Relaxed structures: LaPtI

Biaxial strain was applied to LaPtI in the (0001) plane. Positive strain is tensile. Indices refer to the conventional cell of the ordered crystal (P-3m1). The atoms and the rest of the lattice relaxed, so that the only stress is the imposed one.

LaPtI (P-3m1), relaxed in rev-vdW-DF2 (CP2K):
{"group": "P-3m1", "cell": {"a": 4.431, "c": 11.672}, "sites": [["I", "2d", "1/3", "2/3", 0.645], ["La", "2c", 0, 0, 0.17], ["Pt", "2d", "1/3", "2/3", 0.0361]]}

LaPtI (P-3m1), +0.75% biaxial strain in the (0001) plane, relaxed in HSE06+D3 (VASP):
{"group": "P-3m1", "cell": {"a": 4.429, "c": 11.614}, "sites": [["I", "2d", "1/3", "2/3", 0.6504], ["La", "2c", 0, 0, 0.1672], ["Pt", "2d", "1/3", "2/3", 0.0362]]}

LaPtI (P-3m1), +0.75% biaxial strain in the (0001) plane, relaxed in rVV10 (our DFT code):
{"group": "P-3m1", "cell": {"a": 4.47, "c": 11.594}, "sites": [["I", "2d", "1/3", "2/3", 0.6396], ["La", "2c", 0, 0, 0.1745], ["Pt", "2d", "1/3", "2/3", 0.0435]]}

LaPtI (P-3m1), +0.75% biaxial strain in the (0001) plane, relaxed in r2SCAN+D3(BJ) (our DFT code):
{"group": "P-3m1", "cell": {"a": 4.423, "c": 11.57}, "sites": [["I", "2d", "1/3", "2/3", 0.6457], ["La", "2c", 0, 0, 0.1694], ["Pt", "2d", "1/3", "2/3", 0.0375]]}

LaPtI (P-3m1), +0.75% biaxial strain in the (0001) plane, relaxed in rev-vdW-DF2 (CP2K):
{"group": "P-3m1", "cell": {"a": 4.464, "c": 11.581}, "sites": [["I", "2d", "1/3", "2/3", 0.6458], ["La", "2c", 0, 0, 0.1688], ["Pt", "2d", "1/3", "2/3", 0.034]]}

LaPtI (P-3m1), +1.5% biaxial strain in the (0001) plane, relaxed in HSE06+D3 (VASP):
{"group": "P-3m1", "cell": {"a": 4.462, "c": 11.508}, "sites": [["I", "2d", "1/3", "2/3", 0.6508], ["La", "2c", 0, 0, 0.1663], ["Pt", "2d", "1/3", "2/3", 0.0343]]}

LaPtI (P-3m1), +1.5% biaxial strain in the (0001) plane, relaxed in rVV10 (our DFT code):
{"group": "P-3m1", "cell": {"a": 4.504, "c": 11.493}, "sites": [["I", "2d", "1/3", "2/3", 0.6403], ["La", "2c", 0, 0, 0.1734], ["Pt", "2d", "1/3", "2/3", 0.0416]]}

LaPtI (P-3m1), +1.5% biaxial strain in the (0001) plane, relaxed in r2SCAN+D3(BJ) (our DFT code):
{"group": "P-3m1", "cell": {"a": 4.455, "c": 11.48}, "sites": [["I", "2d", "1/3", "2/3", 0.6465], ["La", "2c", 0, 0, 0.1685], ["Pt", "2d", "1/3", "2/3", 0.0356]]}

LaPtI (P-3m1), +1.5% biaxial strain in the (0001) plane, relaxed in rev-vdW-DF2 (CP2K):
{"group": "P-3m1", "cell": {"a": 4.497, "c": 11.49}, "sites": [["I", "2d", "1/3", "2/3", 0.6463], ["La", "2c", 0, 0, 0.1681], ["Pt", "2d", "1/3", "2/3", 0.0327]]}

LaPtI (P-3m1), +2.25% biaxial strain in the (0001) plane, relaxed in HSE06+D3 (VASP):
{"group": "P-3m1", "cell": {"a": 4.495, "c": 11.419}, "sites": [["I", "2d", "1/3", "2/3", 0.6515], ["La", "2c", 0, 0, 0.1654], ["Pt", "2d", "1/3", "2/3", 0.0326]]}

LaPtI (P-3m1), +2.25% biaxial strain in the (0001) plane, relaxed in rVV10 (our DFT code):
{"group": "P-3m1", "cell": {"a": 4.537, "c": 11.392}, "sites": [["I", "2d", "1/3", "2/3", 0.641], ["La", "2c", 0, 0, 0.1724], ["Pt", "2d", "1/3", "2/3", 0.0395]]}

LaPtI (P-3m1), +2.25% biaxial strain in the (0001) plane, relaxed in r2SCAN+D3(BJ) (our DFT code):
{"group": "P-3m1", "cell": {"a": 4.488, "c": 11.39}, "sites": [["I", "2d", "1/3", "2/3", 0.6472], ["La", "2c", 0, 0, 0.1676], ["Pt", "2d", "1/3", "2/3", 0.0338]]}

LaPtI (P-3m1), +2.25% biaxial strain in the (0001) plane, relaxed in rev-vdW-DF2 (CP2K):
{"group": "P-3m1", "cell": {"a": 4.531, "c": 11.405}, "sites": [["I", "2d", "1/3", "2/3", 0.647], ["La", "2c", 0, 0, 0.1673], ["Pt", "2d", "1/3", "2/3", 0.0313]]}

LaPtI (P-3m1), +2.25% biaxial strain in the (0001) plane, other dimensions held, relaxed in HSE06+D3 (VASP):
{"group": "P-3m1", "cell": {"a": 4.495, "c": 11.704}, "sites": [["I", "2d", "1/3", "2/3", 0.6584], ["La", "2c", 0, 0, 0.162], ["Pt", "2d", "1/3", "2/3", 0.0321]]}

LaPtI (P-3m1), +2.25% biaxial strain in the (0001) plane, other dimensions held, relaxed in rVV10 (our DFT code):
{"group": "P-3m1", "cell": {"a": 4.537, "c": 11.697}, "sites": [["I", "2d", "1/3", "2/3", 0.6471], ["La", "2c", 0, 0, 0.1694], ["Pt", "2d", "1/3", "2/3", 0.0395]]}

LaPtI (P-3m1), +2.25% biaxial strain in the (0001) plane, other dimensions held, relaxed in r2SCAN+D3(BJ) (our DFT code):
{"group": "P-3m1", "cell": {"a": 4.488, "c": 11.661}, "sites": [["I", "2d", "1/3", "2/3", 0.6533], ["La", "2c", 0, 0, 0.1645], ["Pt", "2d", "1/3", "2/3", 0.0335]]}

LaPtI (P-3m1), +2.25% biaxial strain in the (0001) plane, other dimensions held, relaxed in rev-vdW-DF2 (CP2K):
{"group": "P-3m1", "cell": {"a": 4.531, "c": 11.669}, "sites": [["I", "2d", "1/3", "2/3", 0.6531], ["La", "2c", 0, 0, 0.1642], ["Pt", "2d", "1/3", "2/3", 0.0305]]}
